Orthorhombic GeMoN2F4 from first principles

The starting structure is that of PNF2 (Cmc2_1), with P replaced by equal parts of Ge and Mo in one ordered arrangement.

How was it computed?
PBE+D3(BJ): plane-wave DFT (GPAW), gave the structure
HSE06: hybrid DFT (VASP), at the PBE+D3(BJ) geometry
PET-MAD-S 1.6+D3(BJ): machine-learned potential, relaxed for itself

Computing times, on virtual CPUs of a shared server
Method | k-points | One run
PBE+D3(BJ) (GPAW) | 6×6×5 | 4.1 min on 2 CPUs
mBJ (VASP) | 6×6×5 | not given
HSE06 (VASP) | 4×4×3 | not given
PET-MAD-S 1.6+D3(BJ) | n/a | under 1 s on 1 CPU
One run is the wall time to compute the 8-atom cell from scratch, at fixed geometry with those k-points, plus any analysis of its bands, orbitals and charges, which differs between methods.

A machine-learned potential finds that this structure, once disturbed, distorts and gains at least 27 meV per atom. Relaxed with PBE+D3(BJ) (VASP) in place of PBE+D3(BJ) (GPAW), this cell has proportions that differ by 5%, so its geometry is uncertain.

Where are the atoms?
The crystal is orthorhombic (Amm2). Its primitive cell in fractional coordinates:
a, b, c = 4.798, 4.798, 5.841 Å; α, β, γ = 90°, 90°, 116.92°
N 0.9957 0.9957 0.7233
N 0.9957 0.9957 0.2322
F 0.2602 0.5886 0.9777
F 0.7597 0.3981 0.4777
F 0.5886 0.2602 0.9777
F 0.3981 0.7597 0.4777
Ge 0.1999 0.1999 0.9777
Mo 0.8022 0.8022 0.4777

What does the calculation predict?
Property | PBE+D3(BJ) | HSE06 | PET-MAD-S 1.6+D3(BJ)
Band gap (eV) | 2.62 | 3.99 | n/a
Formation energy (eV/atom) | −1.440 | n/a | −1.636
Volume per atom (Å³) | 14.99 | n/a | 14.80

In PBE+D3(BJ) the gap is nearly direct; the valence edge is mainly N p; the conduction edge is mainly Mo d. In VASP, PBE+D3(BJ) gives a volume per atom of 15.92 Å³. Local-orbital rev-vdW-DF2 in the program CP2K has no result, as it failed a test of convergence.

What is known of its stability?
At 0 K, PET-MAD-S 1.6+D3(BJ) finds almost no stiffness against one strain.